Relaxed structures: Sn2SiGe3

Films of Sn2SiGe3 with (010) faces were cut to different thicknesses. Hydrogen caps every broken bond. Indices refer to the conventional cell of the ordered crystal (Cm). The in-plane lattice was held at the bulk's, and all atoms relaxed.

Sn2SiGe3 (Cm), relaxed in PBE (GPAW):
{"group": "Cm", "cell": {"a": 14.018, "b": 4.251, "c": 6.02, "beta": 115.18}, "sites": [["Ge", "2a", 0.1581, 0.5, 0.1505], ["Ge", "2a", 0.1718, 0, 0.9331], ["Ge", "2a", 0.3349, 0, 0.8611], ["Si", "2a", 0.0012, 0.5, 0.2287], ["Sn", "2a", 0.0079, 0, 0.4889], ["Sn", "2a", 0.326, 0.5, 0.5878]]}

The (010) surface of Sn2SiGe3 (Cm), 4.3 Å film, hydrogen-capped, relaxed in PBE (GPAW):
24
Lattice="12.6859 0 0 -0.0263 6.0201 0 0 0 17.9679" pbc="T T F"
H 8.717 2.443 6.27
H 6.046 5.044 6.273
H 3.971 2.444 6.731
H 10.842 5.085 6.764
H 2.027 5.238 6.908
H 0.011 2.28 6.977
Sn 8.578 1.506 7.723
Sn 6.189 5.98 7.724
Ge 4.096 1.529 7.997
Ge 10.707 6.01 8.022
Ge 2.068 0.134 8.182
Si 0.006 1.388 8.192
Ge 8.398 3.144 9.786
Si 6.336 4.398 9.776
Ge 4.377 3 9.946
Ge 10.426 4.539 9.971
Sn 12.545 2.97 10.244
Sn 2.222 4.517 10.245
H 6.341 5.29 10.991
H 8.383 2.228 11.06
H 4.513 2.075 11.204
H 10.301 5.454 11.237
H 12.403 2.034 11.695
H 2.361 5.453 11.698

The (010) surface of Sn2SiGe3 (Cm), 6.4 Å film, hydrogen-capped, relaxed in PBE (GPAW):
30
Lattice="12.6859 0 0 -0.0263 6.0201 0 0 0 20.0942" pbc="T T F"
H 8.594 2.499 6.477
H 6.145 4.968 6.515
H 2.161 5.332 6.641
H 12.575 2.205 6.72
H 4.213 2.489 6.779
H 10.615 5.041 6.782
Sn 8.554 1.543 7.927
Ge 2.088 0.169 7.95
Si 12.67 1.358 7.963
Ge 4.14 1.547 8.033
Sn 6.21 5.941 7.952
Ge 10.667 5.993 8.028
Sn 12.585 2.907 10.047
Ge 4.308 2.98 10.047
Ge 8.429 3.156 10.047
Si 6.31 4.38 10.047
Sn 2.173 4.579 10.047
Ge 10.497 4.568 10.047
Ge 2.088 0.169 12.144
Si 12.67 1.358 12.131
Ge 4.14 1.547 12.061
Sn 6.21 5.941 12.142
Ge 10.667 5.993 12.066
Sn 8.554 1.543 12.167
H 4.213 2.489 13.315
H 10.615 5.041 13.312
H 12.575 2.205 13.374
H 2.161 5.332 13.454
H 8.594 2.499 13.617
H 6.145 4.968 13.579

The (010) surface of Sn2SiGe3 (Cm), 8.5 Å film, hydrogen-capped, relaxed in PBE (GPAW):
36
Lattice="12.6859 0 0 -0.0263 6.0201 0 0 0 22.2205" pbc="T T F"
H 8.635 2.447 6.409
H 6.106 5.005 6.459
H 2.143 5.326 6.668
H 12.582 2.226 6.768
H 4.172 2.512 6.812
H 10.665 5.017 6.824
Sn 8.566 1.528 7.883
Sn 6.198 5.952 7.912
Ge 2.081 0.165 7.978
Si 12.675 1.368 8.003
Ge 4.124 1.55 8.054
Ge 10.684 5.989 8.058
Ge 8.429 3.163 9.986
Si 6.308 4.375 9.995
Sn 12.587 2.897 10.107
Ge 4.307 2.976 10.077
Sn 2.173 4.59 10.091
Ge 10.498 4.572 10.086
Ge 4.168 1.562 12.134
Sn 8.53 1.58 12.129
Sn 6.231 5.907 12.113
Ge 10.637 5.986 12.144
Ge 2.099 0.153 12.234
Si 12.664 1.365 12.225
Ge 4.354 2.979 14.163
Ge 8.411 3.175 14.242
Si 6.318 4.378 14.217
Ge 10.454 4.56 14.167
Sn 12.554 2.942 14.308
Sn 2.21 4.538 14.338
H 4.335 2.007 15.397
H 10.501 5.522 15.408
H 6.226 5.236 15.453
H 8.499 2.315 15.553
H 12.462 1.995 15.762
H 2.279 5.457 15.812
